BaTiN2 (P4/nmm)

This crystal was modelled from BaHfN2 (P4/nmm) by replacing Hf by Ti.

VASP relaxed the cell in r2SCAN, with PBE PAW potentials (N, Ti_sv, Ba_sv_GW), a 520 eV cutoff, Gaussian smearing of 0.02 eV. That geometry also served for the hybrid HSE06 (Quantum ESPRESSO).

Computing times, on virtual CPUs of a shared Intel Xeon server
Method | k-points | One run
r2SCAN (VASP) | 6×6×3 | not given
GLLB-SC (GPAW) | 6×6×3 | 3 min on 2 CPUs
TPSS (VASP) | 6×6×3 | not given
HSE06 (Quantum ESPRESSO) | 3×3×2 | not given
sX-LDA (VASP) | 3×3×2 | not given
PBEsol+DMFT (w2dynamics) | 10×10×4 | not given
One run is the wall time to compute the 8-atom cell from scratch, at fixed geometry with those k-points, plus any analysis of its bands, orbitals and charges, which differs between methods. DMFT's k-points and times are for primitive cells, which can have fewer atoms, and one run covers its bands and all the iterations of its loop.

The HSE06 k-mesh misses a band edge, which was reached by a step of 0.11 eV along the r2SCAN bands. A mobility here is the drift mobility that phonons alone allow, with no impurities, defects or alloy disorder; a Hall mobility can be 0.6 to 2 times that. It is from the Boltzmann equation at the r2SCAN geometry, with bands fitted to a separate HSE06 run and spin–orbit coupling added. The phonons and couplings are PBEsol's, as the program for them takes no meta-GGA. The phonons are adjusted to match the speeds of sound and zone-centre vibrations of r2SCAN (VASP), and PBEsol's permittivity is lowered by a rule tuned to measured ones. In tests with r2SCAN the mobility was 0.7 to 1.2 times the highest measured one for the purest crystals (Si, Ge, GaAs and InP). Across 33 crystals this ratio was typically 1.3, as it was with PBEsol, and between 0.8 and 5 in four cases out of five. A change of under about 10% can be numerical.

Property | Method and value
Band gap (eV) | r2SCAN gives 1.00, HSE06 gives 1.69
Formation energy (eV/atom) | r2SCAN gives −1.568
Volume per atom (Å³) | r2SCAN gives 15.98
Electron mobility at 300 K (mean over directions), in cm²/(V s) | r2SCAN gives 112.9

In r2SCAN the gap is indirect; the valence edge is mainly N p; the conduction edge is mainly Ti d. GAM in the program VASP disagrees on the formation energy, giving −0.780 eV/atom. PBEsol in the program Quantum ESPRESSO disagrees on the band gap, giving 0.52 eV. Dynamical mean-field theory (PBEsol+DMFT in w2dynamics; U = 4.6 eV and J = 0.57 eV on Ti d; a static U of 6 eV on N p) describes the paramagnet at 600 K. Such results depend on U and J, and a gap is typically 0.6 eV off. The paramagnet is an insulator, whose gap is set by a wide band with few states. It has a gap of about 1.5 eV and no large unscreened d moment.

At 0 K, r2SCAN finds no imaginary vibration at the zone centre.

The crystal is tetragonal (P4/nmm). Its primitive cell in JSON:
{"lattice_angstrom": [[3.9877, 0.0, 0.0], [0.0, 3.9877, 0.0], [0.0, 0.0, 8.0401]], "species": ["N", "N", "N", "N", "Ba", "Ba", "Ti", "Ti"], "fractional": [[0.0, 0.0, 0.0], [0.5, 0.5, 0.0], [0.5, 0.0, 0.6944], [0.0, 0.5, 0.3056], [0.5, 0.0, 0.3313], [0.0, 0.5, 0.6687], [0.5, 0.0, 0.9206], [0.0, 0.5, 0.0794]]}